Crystal record: HfNb3Mo3Al (R3)

HfNb3Mo3Al was built from TaNb3Mo3Al (R3; itself made from Mo3Al by substitution) by replacing Ta by Hf.

The geometry is from r2SCAN (VASP, 500 eV cutoff) under symmetry constraints. Single-point runs followed with the hybrid HSE06 (VASP) and RPA@r2SCAN (VASP). Values from PBEsol (VASP) follow a separate relaxation.

Computing times, on virtual CPUs of a shared Intel Xeon server
Method | k-points | One run
r2SCAN (VASP) | 8×8×8 | not given
r2SCAN (GPAW) | 8×8×8 | 5.4 min on 8 CPUs
PBEsol (VASP) | 8×8×8 | not given
OFR2 (VASP) | 8×8×8 | not given
MS2 (VASP) | 8×8×8 | not given
HSE06 (VASP) | 6×6×6 | not given
HSE12s (VASP) | 6×6×6 | not given
RPA@r2SCAN (VASP) | n/a | not given
PBEsol+DMFT (w2dynamics) | 8×8×8 | not given
One run is the wall time to compute the 8-atom cell from scratch, at fixed geometry with those k-points, plus any analysis of its bands, orbitals and charges, which differs between methods. HSE06 (VASP) takes its exact exchange from every second k-point along each axis. The RPA's time for a cell covers about twenty starts of its program, on the primitive cell and several k-meshes, which count as one run. DMFT's k-points and times are for primitive cells, which can have fewer atoms, and one run covers its bands and all the iterations of its loop.

The RPA's numerical error is about 5 meV per atom in a crystal with a clear gap and 15 in one without, or at times three times that, so it doesn't resolve smaller differences. HSE06 tends to make a metal's bands too wide and its moments too large, so a GGA is often nearer to measurement. The density of states is a broadened average over interpolated bands, and can be 20% or more from the value at the Fermi level itself. A review of the runs doubts the density of states, as the average over energy may be far from the value at the Fermi level itself, and can even change the other way.

The crystal is trigonal (R3). Its primitive cell in extended XYZ format, in Å:
8
Lattice="0.0024 -3.6447 3.6457 -5.1551 -0.0014 0 0.0024 -3.6447 -3.6457" pbc="T T T"
Al -2.593 -3.671 0
Nb -5.144 -2.742 -0.893
Nb -2.567 -4.563 2.715
Nb -1.303 -5.455 -1.822
Mo -0.001 -4.552 0.921
Mo -2.566 -2.74 -2.734
Mo -3.869 -1.82 1.813
Hf -5.133 -7.266 0

Property | r2SCAN | HSE06 | PBEsol | RPA@r2SCAN
Formation energy (eV/atom) | −0.113 | n/a | −0.096 | −0.092
Volume per atom (Å³) | 17.12 | n/a | 16.74 | n/a
Density of states at E_F (states/eV per atom) | 0.59 | 0.29 | 0.67 | n/a

It has no band gap in r2SCAN, and the states at the Fermi level are mainly Mo d and Nb d. It has none in HSE06 or HSE12s either. Dynamical mean-field theory (PBEsol+DMFT in w2dynamics; U = 3.2 eV and J = 0.53 eV on Mo d; U = 3 eV and J = 0.48 eV on Nb d) describes the paramagnet at 600 K. Such results depend on U and J. The paramagnet is a Fermi liquid. It has a mass enhancement of 1.1 and no large unscreened d moment.

At 0 K, the machine-learned potential MACE-MPA-0 finds no imaginary vibration in a supercell of 64 atoms.